Relaxed structures: MgGeO3

One point defect at a time was put into MgGeO3: O vacancy (next to 1 Ge and 2 Mg); O vacancy (next to 3 Ge and 1 Mg); Ge-on-Mg antisite. The perfect cell has 30 atoms. Its lattice was held, and the atoms relaxed.

A neutral O vacancy (next to 1 Ge and 2 Mg) in MgGeO3 (C2/m), 30-atom cell, relaxed in PBEsol (Quantum ESPRESSO):
29
Lattice="5.5247 -4.4239 -0.2344 5.5247 4.4239 -0.2344 -1.4412 2.9493 6.3002" pbc="T T T"
O 7.505 -1.509 0.615
Mg 9.45 -0.008 0.662
O 7.508 1.503 0.66
Mg 3.919 -1.453 0.917
O 1.949 -0.001 0.88
Mg 3.909 1.47 0.921
O 5.159 2.936 1.037
O 5.082 -2.942 1.182
O 5.135 0.014 1.173
Ge 6.772 0.005 1.763
Ge 6.759 2.946 1.768
Ge 1.214 1.478 1.955
O 8.56 -0.081 2.526
O 3.03 -1.39 2.782
O 3.033 1.47 2.834
O 6.631 1.477 3.045
O 6.494 4.45 3.009
O 0.991 2.92 3.241
Ge 8.585 1.479 3.866
Ge 2.82 -0.002 4.099
Ge 2.823 2.951 4.095
O 4.475 -0.037 4.681
O 4.483 2.982 4.662
Mg 5.701 1.471 4.874
O 7.524 3.098 4.993
Mg 5.807 4.337 4.961
O 2.029 1.476 5.195
Mg 0.285 3.038 5.179
O 2.01 4.266 5.226

A neutral O vacancy (next to 3 Ge and 1 Mg) in MgGeO3 (C2/m), 30-atom cell, relaxed in PBEsol (Quantum ESPRESSO):
29
Lattice="5.5247 -4.4239 -0.2344 5.5247 4.4239 -0.2344 -1.4412 2.9493 6.3002" pbc="T T T"
O 7.511 -1.454 0.692
Mg 9.342 0.013 0.666
Mg 3.968 1.452 0.696
O 7.405 1.489 0.712
O 2.023 0.091 0.91
O 5.057 -2.986 1.031
Mg 3.878 -1.466 0.967
O 5.083 0.008 1.146
O 4.996 2.962 1.479
Ge 6.694 -0.018 1.832
Ge 6.782 2.944 1.829
Ge 1.127 1.515 1.913
O 8.586 0.024 2.569
O 3.011 -1.501 2.883
O 6.464 -1.539 2.917
O 6.523 1.469 3.036
O 1.131 0.108 3.231
Ge 3.586 2.637 3.286
Ge 8.353 1.386 3.919
Ge 2.781 -0.061 4.353
O 4.498 0.051 4.568
O 4.624 3.007 4.623
O 4.446 5.976 4.817
Mg 5.765 1.475 4.987
O 7.563 2.921 5.005
Mg 0.345 2.99 5.049
Mg 5.706 4.54 5.002
O 1.893 4.64 5.222
O 1.938 1.245 5.324

A neutral Ge-on-Mg antisite in MgGeO3 (C2/m), 30-atom cell, relaxed in PBEsol (Quantum ESPRESSO):
30
Lattice="5.5247 -4.4239 -0.2344 5.5247 4.4239 -0.2344 -1.4412 2.9493 6.3002" pbc="T T T"
O 7.399 -1.411 0.623
Mg 9.465 -0.009 0.643
O 7.513 1.484 0.637
Mg 3.927 -1.473 0.925
O 1.853 -0.07 0.883
Ge 3.998 1.461 0.917
O 5.109 -2.954 1.182
O 5.133 0.029 1.24
O 5.115 2.907 1.228
Ge 6.833 0.001 1.743
Ge 6.807 2.953 1.767
Ge 1.251 1.473 1.941
O 8.613 -0.006 2.51
O 3.072 -1.46 2.814
O 3.041 1.463 2.889
O 6.578 1.493 2.998
O 6.571 4.422 3.043
O 1.047 2.932 3.238
Ge 8.394 1.475 3.804
Ge 2.828 0.003 4.148
Ge 2.841 2.95 4.081
O 4.486 -0.003 4.689
O 4.473 2.959 4.695
O 4.477 5.898 4.69
Mg 5.688 1.48 4.894
Mg 5.684 4.431 4.916
O 7.615 2.939 4.953
O 2.079 4.442 5.012
Mg 0.168 2.941 5.135
O 2.064 1.489 5.237
